Relaxed structures: PbSnSSe

One point defect at a time was put into PbSnSSe: Sn vacancy; S-on-Pb antisite; Pb interstitial. The perfect cell has 32 atoms. Its lattice was held, and the atoms relaxed.

PbSnSSe (P21/m), relaxed in PBEsol:
{"group": "P2_1/m", "cell": {"a": 7.241, "b": 4.184, "c": 7.262, "beta": 109.46}, "sites": [["Pb", "2e", 0.258, 0.75, 0.0035], ["S", "2e", 0.4999, 0.25, 0.2643], ["Se", "2e", 0.0054, 0.75, 0.2549], ["Sn", "2e", 0.2631, 0.25, 0.5012]]}

A neutral Sn vacancy in PbSnSSe (P21/m), 32-atom cell, relaxed in r2SCAN:
31
Lattice="-4.9335 0 -6.9107 2.5288 8.4953 -6.9547 2.5288 -8.4953 -6.9547" pbc="T T T"
S 0.947 -1.262 -17.404
Pb -1.767 -1.064 -15.572
Pb -1.767 3.188 -15.572
Se -0.59 -3.186 -13.911
Se 3.249 -1.038 -13.855
Se -0.59 5.31 -13.911
Se -0.499 1.062 -13.78
Pb 4.412 1.062 -12.182
Pb -3.019 -3.241 -12.143
Sn 0.6 -0.993 -12.078
Sn 0.6 3.117 -12.078
Pb -3.019 5.365 -12.143
Sn 0.61 -5.389 -11.921
S 1.67 1.062 -10.507
S -1.582 -5.109 -10.449
S -1.507 -1.136 -10.39
S -1.507 3.26 -10.39
S 1.756 -3.208 -10.322
S 1.756 5.331 -10.322
Sn -0.54 -3.188 -8.889
Sn -0.54 5.312 -8.889
Sn -0.486 1.062 -8.773
Pb 3.012 -5.332 -8.662
Se 0.74 -0.987 -7.021
Se 0.74 3.111 -7.021
Se 0.721 -5.333 -6.9
Se -3.092 1.062 -6.8
Pb 1.848 1.062 -5.224
Sn -1.918 -0.983 -4.966
S -0.713 1.062 -3.623
Pb 0.484 -1.04 -1.707

A neutral Sn vacancy in PbSnSSe (P21/m), 32-atom cell, relaxed in PBEsol:
31
Lattice="-4.8448 0 -6.83 2.4168 8.369 -6.826 2.4168 -8.369 -6.826" pbc="T T T"
Pb -0.602 1.046 -18.709
S 0.656 -1.162 -17.106
Pb -1.783 -1.023 -15.381
Pb -1.783 3.115 -15.381
Se -0.559 -3.148 -13.658
Se -0.559 5.24 -13.658
Se 2.994 -1.061 -13.623
Se -0.52 1.046 -13.625
Sn 0.586 -1.019 -11.919
Pb -3.013 1.046 -11.922
Sn 0.586 3.112 -11.919
Sn 0.568 -5.282 -11.766
S -1.761 -5.115 -10.28
S 1.714 1.046 -10.289
S 1.709 -3.142 -10.232
S -1.684 -1.038 -10.187
S -1.684 3.13 -10.187
S 1.709 5.234 -10.232
Pb 2.957 -5.262 -8.586
Sn -0.611 -3.162 -8.627
Sn -0.591 1.046 -8.622
Sn -0.611 5.254 -8.627
Se 0.533 -1.018 -6.884
Se 0.533 3.111 -6.884
Se 0.578 -5.215 -6.797
Se -2.983 1.046 -6.798
Pb 1.796 -3.165 -5.089
Pb 1.796 5.257 -5.089
Sn -1.849 -0.995 -4.94
S -0.666 1.046 -3.492
Pb 0.54 -1.014 -1.76

A neutral S-on-Pb antisite in PbSnSSe (P21/m), 32-atom cell, relaxed in r2SCAN:
32
Lattice="-4.9335 0 -6.9107 2.5288 8.4953 -6.9547 2.5288 -8.4953 -6.9547" pbc="T T T"
S 0.886 -1.114 -17.366
Sn 2.087 1.114 -15.819
Se 3.24 -1.037 -13.841
Se -0.647 -3.245 -13.733
Se -0.534 1.011 -13.641
Se -0.534 5.36 -13.641
Sn 0.656 -5.31 -12.237
Pb 4.417 1.094 -12.151
Pb -2.998 1.045 -12.143
Sn 0.576 3.186 -12.075
Pb -2.998 5.327 -12.143
Sn 0.532 -0.965 -12.047
S -1.277 -5.31 -10.541
S -1.643 -1.01 -10.411
S 1.619 0.797 -10.427
S -1.557 3.186 -10.371
S 1.619 5.574 -10.427
S 1.78 -3.13 -10.256
Sn -0.442 -3.238 -8.864
Sn -0.507 1.03 -8.874
Sn -0.507 5.341 -8.874
Pb 3.101 -5.31 -8.745
Pb 3.026 -1.023 -8.729
S 2.927 3.186 -8.595
Se 1.167 3.186 -7.323
Se 0.687 -5.31 -6.994
Se 0.711 -1.087 -6.886
Se -3.176 1.121 -6.778
Pb 1.889 -3.218 -5.196
Sn -1.997 -1.159 -5.092
S -0.749 1.006 -3.302
Pb 0.497 -1.101 -1.774

A neutral S-on-Pb antisite in PbSnSSe (P21/m), 32-atom cell, relaxed in PBEsol:
32
Lattice="-4.8448 0 -6.83 2.4168 8.369 -6.826 2.4168 -8.369 -6.826" pbc="T T T"
Pb -0.597 1.074 -18.709
S 0.693 -1.068 -17.048
Sn 1.869 1.058 -15.466
Se 2.978 -1.032 -13.655
Se -0.618 -3.149 -13.609
Se -0.58 1.008 -13.541
Se -0.58 5.268 -13.541
Sn 0.621 -5.231 -11.875
Pb -3.014 -3.166 -11.883
Sn 0.547 -0.951 -11.907
Pb -3.001 1.029 -11.89
Pb -3.001 5.248 -11.89
Sn 0.574 3.138 -11.848
S -1.496 -5.231 -10.356
S 1.606 0.887 -10.31
S 1.606 5.389 -10.31
S 1.693 -3.127 -10.196
S -1.724 -1.024 -10.222
S -1.743 3.138 -10.217
Sn -0.58 1.007 -8.669
Sn -0.58 5.27 -8.669
Pb 3.02 -5.231 -8.586
Sn -0.548 -3.15 -8.64
Pb 2.992 -1.008 -8.574
S 2.705 3.138 -8.379
Se 0.922 3.138 -7.099
Se 0.545 -5.231 -6.814
Se 0.562 -1.06 -6.829
Se -3.035 1.057 -6.783
Sn -1.87 -1.141 -5.081
S -0.723 1.035 -3.37
Pb 0.575 -1.084 -1.748

A neutral Pb interstitial in PbSnSSe (P21/m), 32-atom cell, relaxed in r2SCAN:
33
Lattice="-4.9335 0 -6.9107 2.5288 8.4953 -6.9547 2.5288 -8.4953 -6.9547" pbc="T T T"
S 1.231 -1.323 -17.454
Sn 0.692 1.07 -16.207
Pb -1.533 -5.184 -15.599
Se -0.573 -3.106 -13.864
Se -0.573 5.246 -13.864
Se -0.334 1.07 -13.622
Se 3.027 -1.249 -13.542
Sn 0.785 -5.345 -12.14
Pb -2.913 1.07 -12.078
Pb 4.347 1.07 -12.069
Pb -2.881 -3.052 -12.046
Sn 0.719 -1.052 -12.013
Sn 0.719 3.192 -12.013
Pb -2.881 5.192 -12.046
S -1.298 -5.033 -10.5
S 1.628 1.07 -10.387
S 1.918 -3.185 -10.224
S 1.918 5.325 -10.224
S -1.75 -1.054 -10.136
S -1.75 3.194 -10.136
Sn -0.377 -3.157 -8.771
Pb 3.118 -1.093 -8.76
Pb 3.118 3.233 -8.76
Sn -0.377 5.297 -8.771
Sn -0.491 1.07 -8.7
Pb -4.062 -1.172 -8.644
Pb 0.906 -7.425 -8.321
Se 0.904 -0.963 -6.996
Se 0.904 3.103 -6.996
Se -3.1 1.07 -6.651
Se 0.498 -5.107 -6.587
Sn -1.744 -1.011 -5.185
S -0.563 1.07 -3.924

A neutral Pb interstitial in PbSnSSe (P21/m), 32-atom cell, relaxed in PBEsol:
33
Lattice="-4.8448 0 -6.83 2.4168 8.369 -6.826 2.4168 -8.369 -6.826" pbc="T T T"
S 0.958 -1.367 -17.132
Sn 0.593 1.054 -15.985
Pb -1.647 -5.121 -15.32
Se -0.534 -3.059 -13.677
Se -0.534 5.167 -13.677
Se 2.899 -1.323 -13.379
Se -0.398 1.054 -13.435
Sn 0.705 -5.199 -11.916
Pb -2.893 1.054 -11.858
Pb -2.921 -2.952 -11.815
Sn 0.619 -1.056 -11.761
Pb 4.095 1.054 -11.835
Sn 0.619 3.164 -11.761
Pb -2.921 5.06 -11.815
S -1.459 -4.894 -10.306
S 1.638 1.054 -10.266
S 1.86 -3.145 -10.15
S 1.86 5.253 -10.15
S -1.746 -0.973 -10.017
S -1.746 3.081 -10.017
Sn -0.487 -3.065 -8.564
Pb 3.018 -1.056 -8.62
Pb 3.018 3.164 -8.62
Sn -0.487 5.172 -8.564
Pb -4.063 -1.14 -8.494
Sn -0.593 1.054 -8.479
Pb 0.852 -7.315 -8.141
Se 0.749 -0.953 -6.858
Se 0.749 3.061 -6.858
Se -2.953 1.054 -6.665
Se 0.483 -4.938 -6.553
Sn -1.712 -1.062 -5.09
S -0.569 1.054 -3.835
